CrFeC2 (P-6m2)

CrFeC2 was modelled from CrFeN2 (P3m1; itself made from MnN by substitution) by replacing N by C.

Method
We optimised the atoms and lattice with plane-wave PBE in VASP, keeping the symmetry. We then ran r2SCAN (Quantum ESPRESSO) and LDA (Quantum ESPRESSO) on the result. For comparison we relaxed it with the machine-learned potential PET-OMat-S.

Computing times, on virtual CPUs of a shared server
Method | k-points | One run
PBE (VASP) | 13×13×7 | not given
LDA (Quantum ESPRESSO) | 13×13×7 | 3.6 min on 1 CPU
r2SCAN (Quantum ESPRESSO) | 13×13×7 | 7.6 min on 4 CPUs
PET-OMat-S | n/a | under 1 s on 1 CPU
One run is the wall time to compute the 4-atom cell from scratch, at fixed geometry with those k-points, plus any analysis of its bands, orbitals and charges, which differs between methods.

The cell's proportions changed by 42% as it relaxed. The density of states is a broadened average over interpolated bands, and can be 20% or more from the value at the Fermi level itself. The formation energy's elemental references include diamond-cubic C. Bulk CrFeC2 (CrFeC2) was computed with parallel spins. At its relaxed geometry under PBE, the lower of two antiparallel starts ends about 55 meV per magnetic atom higher, and no other order was tried.

Structure
The crystal is hexagonal (P-6m2). Its primitive cell in fractional coordinates:
a, b, c = 3.353, 3.353, 3.962 Å; α, β, γ = 90°, 90°, 120°
C 0 0 0.561
C 0.6667 0.3333 0.061
Cr 0 0 0.061
Fe 0.6667 0.3333 0.561

Stability
At 0 K, PET-OMat-S finds no imaginary vibration in a supercell of 32 atoms. In PBE it is unstable against its elements.

Properties
Property | Method and value
Formation energy (eV/atom) | PBE gives 0.248, PET-OMat-S gives 0.257
Spin moment per atom (μB) | PBE gives 0.52, r2SCAN gives 0.93, LDA gives 0.48
Volume per atom (Å³) | PBE gives 9.64, PET-OMat-S gives 9.47
Bulk modulus (GPa) | PET-OMat-S gives 247
Density of states within 0.4 eV of E_F (states/eV per atom) | PBE gives 0.70, r2SCAN gives 0.47, LDA gives 0.76

It has no band gap in PBE, and the states at the Fermi level are mainly Fe d and Cr d.